Relaxed structures: Rb3FeO3

In Rb3FeO3, one Fe atom in 4 was replaced by Ni, Cd or In. All runs used one cell of 28 atoms, in which the atoms and the lattice relaxed.

Rb3FeO3 (C2/m), spin-polarized, relaxed in HSE06:
{"group": "C2/m", "cell": {"a": 7.426, "b": 11.608, "c": 6.829, "beta": 103.58}, "sites": [["Fe", "4i", 0.1631, 0, 0.1449], ["O", "4i", 0.0976, 0, 0.8505], ["O", "8j", 0.216, 0.3689, 0.7367], ["Rb", "4g", 0, 0.2614, 0], ["Rb", "4h", 0, 0.1925, 0.5], ["Rb", "4i", 0.1274, 0.5, 0.347]]}

Rb3FeO3 (C2/m), spin-polarized, relaxed in PBEsol:
{"group": "C2/m", "cell": {"a": 7.339, "b": 11.404, "c": 6.722, "beta": 104.97}, "sites": [["Fe", "4i", 0.1582, 0, 0.641], ["O", "4i", 0.0999, 0, 0.3443], ["O", "8j", 0.2177, 0.3671, 0.2354], ["Rb", "4g", 0, 0.1878, 0], ["Rb", "4h", 0, 0.265, 0.5], ["Rb", "4i", 0.1238, 0.5, 0.8479]]}

Rb3FeO3 (C2/m), spin-polarized, relaxed in r2SCAN:
{"group": "C2/m", "cell": {"a": 7.43, "b": 11.474, "c": 6.782, "beta": 104.07}, "sites": [["Fe", "4i", 0.1624, 0, 0.1439], ["O", "4i", 0.0972, 0, 0.8475], ["O", "8j", 0.2161, 0.3675, 0.7353], ["Rb", "4g", 0, 0.2638, 0], ["Rb", "4h", 0, 0.1887, 0.5], ["Rb", "4i", 0.1262, 0.5, 0.3471]]}

Ni substituting for Fe in Rb3FeO3 (C2/m), 1 in 4, spin-polarized, relaxed in HSE06:
28
Lattice="7.4245 0 0.0354 -2.088 -5.7828 -6.6376 -2.088 5.7828 -6.6376" pbc="T T T"
Rb -1.666 0 -12.232
Fe 1.469 0 -10.891
O 3.402 0 -10.877
Rb -1.267 -2.754 -9.964
Rb -1.267 2.754 -9.964
O 1.492 0 -8.947
Ni 3.427 0 -8.943
O 0.39 -4.26 -8.19
O 4.12 -1.495 -8.172
O 4.12 1.495 -8.172
O 0.39 4.26 -8.19
Rb -0.889 0 -7.66
Rb 5.329 -3.552 -6.612
Rb 1.626 -2.205 -6.631
Rb 1.626 2.205 -6.631
Rb 5.329 3.552 -6.612
Rb 4.145 0 -5.583
O 2.847 -4.263 -5.053
O -0.87 -1.521 -5.07
O -0.87 1.521 -5.07
O 2.847 4.263 -5.053
Fe -0.168 0 -4.278
O 1.775 0 -4.293
Rb 4.535 -2.784 -3.29
Rb 4.535 2.784 -3.29
O -0.169 0 -2.324
Fe 1.776 0 -2.34
Rb 4.888 0 -0.991

Ni substituting for Fe in Rb3FeO3 (C2/m), 1 in 4, spin-polarized, relaxed in PBEsol:
28
Lattice="7.3498 0 -0.0237 -2.0154 -5.6822 -6.4809 -2.0154 5.6822 -6.4809" pbc="T T T"
Rb -1.548 0 -11.98
Fe 1.541 0 -10.664
O 3.437 0 -10.728
Rb -1.176 -2.67 -9.737
Rb -1.176 2.67 -9.737
O 1.517 0 -8.764
Ni 3.464 0 -8.791
O 0.444 -4.167 -8.023
O 4.151 -1.505 -7.999
O 4.151 1.505 -7.999
O 0.444 4.167 -8.023
Rb -0.838 0 -7.474
Rb 5.324 -3.54 -6.519
Rb 1.667 -2.115 -6.501
Rb 1.667 2.115 -6.501
Rb 5.324 3.54 -6.519
Rb 4.18 0 -5.487
O 2.851 -4.175 -4.988
O 2.851 4.175 -4.988
O -0.807 -1.515 -4.947
O -0.807 1.515 -4.947
O 1.81 0 -4.266
Fe -0.106 0 -4.15
Rb 4.519 -2.724 -3.253
Rb 4.519 2.724 -3.253
Fe 1.756 0 -2.338
O -0.163 0 -2.222
Rb 4.817 0 -1.02

Ni substituting for Fe in Rb3FeO3 (C2/m), 1 in 4, spin-polarized, relaxed in r2SCAN:
28
Lattice="7.439 0 0.0212 -2.0797 -5.7167 -6.5629 -2.0797 5.7167 -6.5629" pbc="T T T"
Rb -1.643 0 -12.105
Fe 1.483 0 -10.771
O 3.413 0 -10.8
Rb -1.254 -2.7 -9.853
Rb -1.254 2.7 -9.853
Ni 3.46 0 -8.862
O 1.515 0 -8.836
O 0.412 -4.196 -8.103
O 4.154 -1.497 -8.079
O 4.154 1.497 -8.079
O 0.412 4.196 -8.103
Rb -0.88 0 -7.572
Rb 5.351 -3.558 -6.551
Rb 1.645 -2.134 -6.562
Rb 1.645 2.134 -6.562
Rb 5.351 3.558 -6.551
Rb 4.174 0 -5.526
O 2.853 -4.2 -5.014
O -0.864 -1.52 -5.014
O -0.864 1.52 -5.014
O 2.853 4.2 -5.014
O 1.779 0 -4.282
Fe -0.162 0 -4.218
Rb 4.548 -2.737 -3.261
Rb 4.548 2.737 -3.261
O -0.156 0 -2.268
Fe 1.788 0 -2.333
Rb 4.891 0 -0.995

Cd substituting for Fe in Rb3FeO3 (C2/m), 1 in 4, spin-polarized, relaxed in HSE06:
28
Lattice="7.4859 0 0.1125 -2.1739 -5.8214 -6.7672 -2.1739 5.8214 -6.7672" pbc="T T T"
Rb -1.879 0 -12.548
O 3.118 0 -11.296
Fe 1.262 0 -11.132
Rb -1.38 -2.786 -10.041
Rb -1.38 2.786 -10.041
O 1.114 0 -9.299
Cd 3.407 0 -8.999
O 0.381 -4.304 -8.372
O 0.381 4.304 -8.372
O 4.094 -1.792 -8.104
O 4.094 1.792 -8.104
Rb -1.008 0 -7.7
Rb -2.134 -3.627 -6.752
Rb -2.134 3.627 -6.752
Rb 1.583 -2.276 -6.699
Rb 1.583 2.276 -6.699
Rb 4.155 0 -5.568
O 2.712 -4.453 -5.171
O 2.712 4.453 -5.171
O -0.876 -1.527 -5.085
O -0.876 1.527 -5.085
O 1.79 0 -4.351
Fe -0.157 0 -4.317
Rb 4.595 -2.821 -3.28
Rb 4.595 2.821 -3.28
O -0.106 0 -2.36
Fe 1.832 0 -2.395
Rb 4.968 0 -1.044

Cd substituting for Fe in Rb3FeO3 (C2/m), 1 in 4, spin-polarized, relaxed in PBEsol:
28
Lattice="7.4342 0 0.0793 -2.1315 -5.7307 -6.6113 -2.1315 5.7307 -6.6113" pbc="T T T"
Rb -1.805 0 -12.292
O 3.138 0 -11.076
Fe 1.273 0 -10.905
Rb -1.322 -2.709 -9.825
Rb -1.322 2.709 -9.825
O 1.157 0 -9.073
Cd 3.46 0 -8.81
O 0.403 -4.219 -8.213
O 0.403 4.219 -8.213
O 4.12 -1.789 -7.916
O 4.12 1.789 -7.916
Rb -0.954 0 -7.483
Rb -2.096 -3.633 -6.607
Rb 1.607 -2.196 -6.551
Rb 1.607 2.196 -6.551
Rb -2.096 3.633 -6.607
Rb 4.183 0 -5.426
O 2.694 -4.35 -5.107
O 2.694 4.35 -5.107
O -0.849 -1.513 -4.945
O -0.849 1.513 -4.945
O 1.79 0 -4.332
Fe -0.124 0 -4.173
Rb 4.563 -2.792 -3.24
Rb 4.563 2.792 -3.24
Fe 1.809 0 -2.394
O -0.103 0 -2.244
Rb 4.897 0 -1.068

Cd substituting for Fe in Rb3FeO3 (C2/m), 1 in 4, spin-polarized, relaxed in r2SCAN:
28
Lattice="7.507 0 0.1011 -2.1709 -5.7566 -6.6887 -2.1709 5.7566 -6.6887" pbc="T T T"
Rb -1.858 0 -12.409
O 3.131 0 -11.183
Fe 1.265 0 -11.008
Rb -1.365 -2.732 -9.934
Rb -1.365 2.732 -9.934
O 1.147 0 -9.172
Cd 3.457 0 -8.908
O 0.397 -4.24 -8.282
O 0.397 4.24 -8.282
O 4.126 -1.79 -8.002
O 4.126 1.79 -8.002
Rb -0.999 0 -7.591
Rb -2.125 -3.633 -6.676
Rb -2.125 3.633 -6.676
Rb 1.597 -2.208 -6.624
Rb 1.597 2.208 -6.624
Rb 4.178 0 -5.501
O 2.72 -4.38 -5.13
O 2.72 4.38 -5.13
O -0.882 -1.526 -5.023
O -0.882 1.526 -5.023
O 1.783 0 -4.343
Fe -0.162 0 -4.249
Rb 4.598 -2.786 -3.263
Rb 4.598 2.786 -3.263
Fe 1.844 0 -2.389
O -0.09 0 -2.297
Rb 4.978 0 -1.047

In substituting for Fe in Rb3FeO3 (C2/m), 1 in 4, spin-polarized, relaxed in HSE06:
28
Lattice="7.4572 0 0.0782 -2.1353 -5.8535 -6.7464 -2.1353 5.8535 -6.7464" pbc="T T T"
Rb -1.739 0 -12.498
O 3.301 0 -11.182
Fe 1.337 0 -11.126
Rb -1.329 -2.816 -10.069
Rb -1.329 2.816 -10.069
O 1.289 0 -9.171
In 3.398 0 -9.064
O 0.387 -4.332 -8.345
O 0.387 4.332 -8.345
O 4.134 -1.673 -8.184
O 4.134 1.673 -8.184
Rb -0.903 0 -7.67
Rb -2.122 -3.624 -6.726
Rb 1.593 -2.319 -6.678
Rb 1.593 2.319 -6.678
Rb -2.122 3.624 -6.726
Rb 4.154 0 -5.587
O 2.782 -4.322 -5.155
O 2.782 4.322 -5.155
O -0.888 -1.522 -5.091
O -0.888 1.522 -5.091
Fe -0.165 0 -4.311
O 1.782 0 -4.34
Rb 4.486 -2.79 -3.336
Rb 4.486 2.79 -3.336
O -0.135 0 -2.357
Fe 1.804 0 -2.382
Rb 4.944 0 -1.026

In substituting for Fe in Rb3FeO3 (C2/m), 1 in 4, spin-polarized, relaxed in PBEsol:
28
Lattice="7.4081 0 0.0433 -2.0915 -5.762 -6.597 -2.0915 5.762 -6.597" pbc="T T T"
Rb -1.67 0 -12.259
O 3.32 0 -11.01
Fe 1.357 0 -10.913
Rb -1.269 -2.745 -9.855
Rb -1.269 2.745 -9.855
O 1.311 0 -8.962
In 3.434 0 -8.886
O 0.416 -4.247 -8.189
O 0.416 4.247 -8.189
O 4.163 -1.678 -7.999
O 4.163 1.678 -7.999
Rb -0.861 0 -7.471
Rb -2.077 -3.625 -6.584
Rb -2.077 3.625 -6.584
Rb 1.606 -2.223 -6.544
Rb 1.606 2.223 -6.544
Rb 4.191 0 -5.452
O 2.769 -4.235 -5.092
O 2.769 4.235 -5.092
O -0.852 -1.516 -4.957
O -0.852 1.516 -4.957
O 1.796 0 -4.318
Fe -0.125 0 -4.175
Rb 4.465 -2.753 -3.294
Rb 4.465 2.753 -3.294
Fe 1.787 0 -2.381
O -0.124 0 -2.243
Rb 4.883 0 -1.053

In substituting for Fe in Rb3FeO3 (C2/m), 1 in 4, spin-polarized, relaxed in r2SCAN:
28
Lattice="7.4816 0 0.0676 -2.1334 -5.7889 -6.6689 -2.1334 5.7889 -6.6689" pbc="T T T"
Rb -1.726 0 -12.364
O 3.311 0 -11.093
Fe 1.342 0 -11.002
Rb -1.311 -2.764 -9.958
Rb -1.311 2.764 -9.958
O 1.313 0 -9.044
In 3.434 0 -8.973
O 0.404 -4.27 -8.253
O 0.404 4.27 -8.253
O 4.169 -1.674 -8.084
O 4.169 1.674 -8.084
Rb -0.903 0 -7.574
Rb -2.116 -3.632 -6.654
Rb -2.116 3.632 -6.654
Rb 1.6 -2.237 -6.609
Rb 1.6 2.237 -6.609
Rb 4.183 0 -5.52
O 2.789 -4.259 -5.112
O 2.789 4.259 -5.112
O -0.89 -1.521 -5.028
O -0.89 1.521 -5.028
O 1.78 0 -4.329
Fe -0.166 0 -4.244
Rb 4.505 -2.749 -3.31
Rb 4.505 2.749 -3.31
Fe 1.818 0 -2.373
O -0.118 0 -2.293
Rb 4.954 0 -1.026
